Orthorhombic In4AlP4Sb from first principles

The starting structure is that of InP (F-43m), with 1/5 of the In replaced by Al and 1/5 of the P replaced by Sb in one ordered arrangement.

Our DFT code relaxed the cell in r2SCAN, with our DFT code's soft PAW datasets, plane waves to 500 eV, Gaussian smearing of 0.1 eV. That geometry also served for the hybrid HSE06 (our DFT code).

Computing times, on virtual CPUs of a shared AMD EPYC server
Method | k-points | One run
r2SCAN (our DFT code) | 7×7×7 | 3.5 min on 1 CPU
TPSSh (VASP) | 4×4×4 | not given
HSE06 (our DFT code) | 7×7×7 | 2.3 min on 12 CPUs
One run is the wall time to compute the 10-atom cell from scratch, at fixed geometry with those k-points, plus any analysis of its bands, orbitals and charges, which differs between methods.

Spin-orbit coupling is left out of the properties listed below, though the crystal holds Sb. The formation energy's elemental references include orthorhombic P. For the thermal conductivity, force constants were fitted to randomly displaced supercells, with k-meshes of their own, for the phonons' Boltzmann equation with three-phonon, four-phonon and isotope scattering. The crystal is perfect, ordered and at its 0 K volume, and conduction and scattering by electrons are left out. With r2SCAN or PBEsol, half of about 90 measured crystals came within a fifth and nine in ten within a factor of 2, not counting the softest and most anharmonic, for which no value is given. A random alloy can conduct several times less than an ordered one, and tens of times less if its masses differ widely. A learned potential lacks long-range dipole forces, and is typically 10 to 25% from DFT.

data_In4AlP4Sb
_symmetry_space_group_name_H-M 'Imm2'
_symmetry_Int_Tables_number 44
_cell_length_a 4.202
_cell_length_b 4.203
_cell_length_c 29.719
_cell_angle_alpha 90
_cell_angle_beta 90
_cell_angle_gamma 90
loop_
_atom_site_label
_atom_site_fract_x
_atom_site_fract_y
_atom_site_fract_z
Al1 0 0 0.5956
P1 0 0.5 0.1367
P2 0 0.5 0.3565
P3 0.5 0 0.4554
P4 0.5 0 0.0546
In1 0 0 0.0047
In2 0 0 0.1867
In3 0 0 0.807
In4 0 0 0.406
Sb1 0.5 0 0.2469

Property | r2SCAN | HSE06
Band gap (eV) | 0.69 | 0.96
Formation energy (eV/atom) | −0.371 | n/a
Volume per atom (Å³) | 26.24 | n/a
Mean lattice thermal conductivity at 300 K (W/(m K)) | 13.5 | n/a

In r2SCAN the gap is direct; the valence edge is mainly Sb p and P p; the conduction edge is mainly In s and P s. Local-orbital PBEsol in the program CP2K disagrees on the band gap, giving 0.18 eV. PBEsol in our DFT code disagrees on the band gap, giving 0.28 eV.

At 0 K, r2SCAN finds no imaginary vibration at the zone centre.